Relaxed structures: BaSrHgSn

One point defect at a time was put into BaSrHgSn: Hg-on-Ba antisite; Hg vacancy; Ba-on-Hg antisite. The perfect cell has 32 atoms. Its lattice was held, and the atoms relaxed.

BaSrHgSn (F-43m), relaxed in r2SCAN+rVV10:
{"group": "F-43m", "cell": {"a": 8.192}, "sites": [["Ba", "4a", 0, 0, 0], ["Hg", "4d", 0.25, 0.25, 0.75], ["Sn", "4c", 0.25, 0.25, 0.25], ["Sr", "4b", 0, 0, 0.5]]}

A neutral Hg-on-Ba antisite in BaSrHgSn (F-43m), 32-atom cell, relaxed in r2SCAN:
{"group": "F-43m", "cell": {"a": 16.514}, "sites": [["Ba", "4b", 0, 0, 0.5], ["Ba", "24g", 0.004, 0.25, 0.25], ["Hg", "4a", 0, 0, 0], ["Hg", "16e", 0.1113, 0.1113, 0.1113], ["Hg", "16e", 0.1252, 0.1252, 0.6252], ["Sn", "16e", 0.1186, 0.1186, 0.8814], ["Sn", "16e", 0.1234, 0.1234, 0.3766], ["Sr", "4c", 0.25, 0.25, 0.25], ["Sr", "4d", 0.25, 0.25, 0.75], ["Sr", "24f", 0, 0, 0.2466]]}

A neutral Hg-on-Ba antisite in BaSrHgSn (F-43m), 32-atom cell, relaxed in PBEsol:
{"group": "F-43m", "cell": {"a": 16.234}, "sites": [["Ba", "4b", 0, 0, 0.5], ["Ba", "24g", 0.0035, 0.25, 0.25], ["Hg", "4a", 0, 0, 0], ["Hg", "16e", 0.1115, 0.1115, 0.1115], ["Hg", "16e", 0.1247, 0.1247, 0.6247], ["Sn", "16e", 0.1169, 0.1169, 0.8831], ["Sn", "16e", 0.1233, 0.1233, 0.3767], ["Sr", "4c", 0.25, 0.25, 0.25], ["Sr", "4d", 0.25, 0.25, 0.75], ["Sr", "24f", 0, 0, 0.2475]]}

A neutral Hg-on-Ba antisite in BaSrHgSn (F-43m), 32-atom cell, relaxed in r2SCAN+rVV10:
{"group": "F-43m", "cell": {"a": 16.384}, "sites": [["Ba", "4b", 0, 0, 0.5], ["Ba", "24g", 0.0039, 0.25, 0.25], ["Hg", "4a", 0, 0, 0], ["Hg", "16e", 0.1112, 0.1112, 0.1112], ["Hg", "16e", 0.1251, 0.1251, 0.6251], ["Sn", "16e", 0.118, 0.118, 0.882], ["Sn", "16e", 0.1233, 0.1233, 0.3767], ["Sr", "4c", 0.25, 0.25, 0.25], ["Sr", "4d", 0.25, 0.25, 0.75], ["Sr", "24f", 0, 0, 0.2471]]}

A neutral Hg vacancy in BaSrHgSn (F-43m), 32-atom cell, relaxed in r2SCAN:
{"group": "F-43m", "cell": {"a": 16.514}, "sites": [["Ba", "16e", 0.1252, 0.1252, 0.6252], ["Ba", "16e", 0.1255, 0.1255, 0.1255], ["Hg", "4c", 0.25, 0.25, 0.25], ["Hg", "24f", 0, 0, 0.2506], ["Sn", "4a", 0, 0, 0], ["Sn", "4b", 0, 0, 0.5], ["Sn", "24g", 0.0012, 0.25, 0.75], ["Sr", "16e", 0.1238, 0.1238, 0.8762], ["Sr", "16e", 0.1252, 0.1252, 0.3748]]}

A neutral Hg vacancy in BaSrHgSn (F-43m), 32-atom cell, relaxed in PBEsol:
{"group": "F-43m", "cell": {"a": 16.234}, "sites": [["Ba", "16e", 0.1252, 0.1252, 0.6252], ["Ba", "16e", 0.1255, 0.1255, 0.1255], ["Hg", "4c", 0.25, 0.25, 0.25], ["Hg", "24f", 0, 0, 0.2507], ["Sn", "4a", 0, 0, 0], ["Sn", "4b", 0, 0, 0.5], ["Sn", "24g", 0.0006, 0.25, 0.75], ["Sr", "16e", 0.1241, 0.1241, 0.8759], ["Sr", "16e", 0.1253, 0.1253, 0.3747]]}

A neutral Hg vacancy in BaSrHgSn (F-43m), 32-atom cell, relaxed in r2SCAN+rVV10:
{"group": "F-43m", "cell": {"a": 16.384}, "sites": [["Ba", "16e", 0.1252, 0.1252, 0.6252], ["Ba", "16e", 0.1255, 0.1255, 0.1255], ["Hg", "4c", 0.25, 0.25, 0.25], ["Hg", "24f", 0, 0, 0.2506], ["Sn", "4a", 0, 0, 0], ["Sn", "4b", 0, 0, 0.5], ["Sn", "24g", 0.001, 0.25, 0.75], ["Sr", "16e", 0.124, 0.124, 0.876], ["Sr", "16e", 0.1252, 0.1252, 0.3748]]}

A neutral Ba-on-Hg antisite in BaSrHgSn (F-43m), 32-atom cell, spin-polarized, relaxed in r2SCAN:
{"group": "F-43m", "cell": {"a": 16.514}, "sites": [["Ba", "4d", 0.25, 0.25, 0.75], ["Ba", "16e", 0.1179, 0.1179, 0.6179], ["Ba", "16e", 0.1276, 0.1276, 0.1276], ["Hg", "4c", 0.25, 0.25, 0.25], ["Hg", "24f", 0, 0, 0.2488], ["Sn", "4a", 0, 0, 0], ["Sn", "4b", 0, 0, 0.5], ["Sn", "24g", 0.01, 0.25, 0.75], ["Sr", "16e", 0.1163, 0.1163, 0.8837], ["Sr", "16e", 0.1258, 0.1258, 0.3742]]}

A neutral Ba-on-Hg antisite in BaSrHgSn (F-43m), 32-atom cell, spin-polarized, relaxed in PBEsol:
{"group": "F-43m", "cell": {"a": 16.234}, "sites": [["Ba", "4d", 0.25, 0.25, 0.75], ["Ba", "16e", 0.1182, 0.1182, 0.6182], ["Ba", "16e", 0.1275, 0.1275, 0.1275], ["Hg", "4c", 0.25, 0.25, 0.25], ["Hg", "24f", 0, 0, 0.2489], ["Sn", "4a", 0, 0, 0], ["Sn", "4b", 0, 0, 0.5], ["Sn", "24g", 0.0094, 0.25, 0.75], ["Sr", "16e", 0.1166, 0.1166, 0.8834], ["Sr", "16e", 0.126, 0.126, 0.374]]}

A neutral Ba-on-Hg antisite in BaSrHgSn (F-43m), 32-atom cell, spin-polarized, relaxed in r2SCAN+rVV10:
{"group": "F-43m", "cell": {"a": 16.384}, "sites": [["Ba", "4d", 0.25, 0.25, 0.75], ["Ba", "16e", 0.1181, 0.1181, 0.6181], ["Ba", "16e", 0.1277, 0.1277, 0.1277], ["Hg", "4c", 0.25, 0.25, 0.25], ["Hg", "24f", 0, 0, 0.2489], ["Sn", "4a", 0, 0, 0], ["Sn", "4b", 0, 0, 0.5], ["Sn", "24g", 0.0097, 0.25, 0.75], ["Sr", "16e", 0.1163, 0.1163, 0.8837], ["Sr", "16e", 0.1259, 0.1259, 0.3741]]}
